Crystal record: Ge2BiInS5 (P3m1)

This crystal was modelled from Ge2SbGaTe5 (P3m1; itself made from Ge2Sb2Te5 by substitution) by replacing Sb by Bi, then replacing Te by S, then replacing Ga by In.

rev-vdW-DF2: plane-wave DFT (VASP), gave the structure
G0W0@PBE: many-body GW (VASP), at the rev-vdW-DF2 geometry

Computing times, on virtual CPUs of a shared server
Method | k-points | One run
rev-vdW-DF2 (VASP) | 7×7×2 | not given
TASK (GPAW) | 7×7×2 | 2.3 min on 2 CPUs
HSE06@PBE (GPAW) | 4×4×1 | 58 s on 2 CPUs
G0W0@PBE (VASP) | 3×3×1 | not given
One run is the wall time to compute the 9-atom cell from scratch, at fixed geometry with those k-points, plus any analysis of its bands, orbitals and charges, which differs between methods.

The G0W0@PBE k-mesh misses a band edge, which was reached by a step of 0.36 eV along the rev-vdW-DF2 bands. Spin-orbit coupling is left out of the properties listed below, though the crystal holds Bi. The formation energy's elemental references include the S8 molecule.

The crystal is trigonal (P3m1). Its primitive cell in JSON:
{"lattice_angstrom": [[-1.943, 3.3654, 0.0], [-1.943, -3.3654, 0.0], [0.0, 0.0, 15.3382]], "species": ["In", "Ge", "Ge", "Bi", "S", "S", "S", "S", "S"], "fractional": [[0.0, 0.0, 0.3193], [0.3333, 0.6667, 0.9034], [0.6667, 0.3333, 0.1049], [0.0, 0.0, 0.6772], [0.0, 0.0, 0.0063], [0.6667, 0.3333, 0.8061], [0.3333, 0.6667, 0.2053], [0.3333, 0.6667, 0.5783], [0.6667, 0.3333, 0.3992]]}

Property | rev-vdW-DF2 | G0W0@PBE
Band gap (eV) | 0.74 | 0.96
Formation energy (eV/atom) | −0.462 | n/a
Volume per atom (Å³) | 22.29 | n/a

In rev-vdW-DF2 the gap is direct; the conduction edge is mainly Ge p and S s. TASK in the program GPAW disagrees on the band gap, giving 1.25 eV.